Relaxed structures: Si

A uniaxial stress strained pure Si along [0001]. Positive strain is tensile. The atoms and the rest of the lattice relaxed, so that the only stress is the imposed one.

Si (R-3), -1% uniaxial strain along [0001], relaxed in PBE (GPAW):
{"group": "R-3", "cell": {"a": 9.476, "c": 5.607}, "sites": [["Si", "6c", 0, 0, 0.2836], ["Si", "18f", 0.0361, 0.7696, 0.2448]]}

Si (R-3), -1% uniaxial strain along [0001], relaxed in r2SCAN (GPAW):
{"group": "R-3", "cell": {"a": 9.459, "c": 5.614}, "sites": [["Si", "6c", 0, 0, 0.2853], ["Si", "18f", 0.0358, 0.7691, 0.249]]}

Si (R-3), -0.5% uniaxial strain along [0001], relaxed in PBE (GPAW):
{"group": "R-3", "cell": {"a": 9.468, "c": 5.635}, "sites": [["Si", "6c", 0, 0, 0.2846], ["Si", "18f", 0.0357, 0.7691, 0.2458]]}

Si (R-3), -0.5% uniaxial strain along [0001], relaxed in r2SCAN (GPAW):
{"group": "R-3", "cell": {"a": 9.451, "c": 5.642}, "sites": [["Si", "6c", 0, 0, 0.2864], ["Si", "18f", 0.0355, 0.7687, 0.2498]]}

Si (R-3), +0.5% uniaxial strain along [0001], relaxed in PBE (GPAW):
{"group": "R-3", "cell": {"a": 9.451, "c": 5.692}, "sites": [["Si", "6c", 0, 0, 0.2868], ["Si", "18f", 0.0351, 0.7682, 0.2478]]}

Si (R-3), +0.5% uniaxial strain along [0001], relaxed in r2SCAN (GPAW):
{"group": "R-3", "cell": {"a": 9.435, "c": 5.699}, "sites": [["Si", "6c", 0, 0, 0.2887], ["Si", "18f", 0.035, 0.7679, 0.2515]]}

Si (R-3), +1% uniaxial strain along [0001], relaxed in PBE (GPAW):
{"group": "R-3", "cell": {"a": 9.443, "c": 5.72}, "sites": [["Si", "6c", 0, 0, 0.2879], ["Si", "18f", 0.0347, 0.7678, 0.2489]]}

Si (R-3), +1% uniaxial strain along [0001], relaxed in PBEsol (VASP):
{"group": "R-3", "cell": {"a": 9.356, "c": 5.656}, "sites": [["Si", "6c", 0, 0, 0.286], ["Si", "18f", 0.0348, 0.7681, 0.2446]]}

Si (R-3), +1% uniaxial strain along [0001], relaxed in r2SCAN (GPAW):
{"group": "R-3", "cell": {"a": 9.427, "c": 5.727}, "sites": [["Si", "6c", 0, 0, 0.2898], ["Si", "18f", 0.0347, 0.7676, 0.2524]]}

Si (R-3), +1% uniaxial strain along [0001], other dimensions held, relaxed in PBE (GPAW):
{"group": "R-3", "cell": {"a": 9.459, "c": 5.72}, "sites": [["Si", "6c", 0, 0, 0.2878], ["Si", "18f", 0.0349, 0.7679, 0.2491]]}

Si (R-3), +1% uniaxial strain along [0001], other dimensions held, relaxed in r2SCAN (GPAW):
{"group": "R-3", "cell": {"a": 9.443, "c": 5.727}, "sites": [["Si", "6c", 0, 0, 0.2897], ["Si", "18f", 0.0348, 0.7677, 0.2526]]}
